Relaxed structures: InAl2N3

The amount of Sn in InAl2N3 was varied, by putting it in place of one In atom in cells of 54 and 24 atoms. In each cell the atoms and the lattice relaxed.

Sn substituting for In in InAl2N3 (P3m1), 11.1% Sn, relaxed in PBE:
{"group": "R3m", "cell": {"a": 9.766, "c": 24.302}, "sites": [["Al", "9b", 0.1106, 0.5553, 0.0035], ["Al", "9b", 0.1109, 0.2218, 0.0041], ["Al", "9b", 0.111, 0.222, 0.6703], ["Al", "9b", 0.2211, 0.4421, 0.4403], ["Al", "9b", 0.2219, 0.111, 0.1067], ["Al", "9b", 0.2221, 0.111, 0.4398], ["In", "3a", 0, 0, 0.2209], ["In", "3a", 0, 0, 0.5545], ["In", "18c", 0.0016, 0.3341, 0.2208], ["N", "3a", 0, 0, 0.1303], ["N", "3a", 0, 0, 0.4634], ["N", "3a", 0, 0, 0.7998], ["N", "9b", 0.1089, 0.2179, 0.9259], ["N", "9b", 0.1107, 0.5554, 0.26], ["N", "9b", 0.1111, 0.2222, 0.2599], ["N", "9b", 0.2216, 0.1108, 0.6954], ["N", "9b", 0.2219, 0.4438, 0.0279], ["N", "9b", 0.2219, 0.111, 0.0282], ["N", "18c", 0.0001, 0.3337, 0.7969], ["Sn", "3a", 0, 0, 0.8892]]}

Sn substituting for In in InAl2N3 (P3m1), 25% Sn, relaxed in PBE:
{"group": "P3m1", "cell": {"a": 6.506, "c": 8.124}, "sites": [["Al", "1b", "1/3", "2/3", 0.6777], ["Al", "1c", "2/3", "1/3", 0.9855], ["Al", "3d", 0.1676, 0.3352, 0.9869], ["Al", "3d", 0.3328, 0.1664, 0.6795], ["In", "3d", 0.0019, 0.501, 0.3273], ["N", "1a", 0, 0, 0.0626], ["N", "1b", "1/3", "2/3", 0.4475], ["N", "1c", "2/3", "1/3", 0.7495], ["N", "3d", 0.1662, 0.3325, 0.7522], ["N", "3d", 0.3289, 0.1645, 0.4459], ["N", "3d", 0.5003, 0.0006, 0.056], ["Sn", "1a", 0, 0, 0.3337]]}
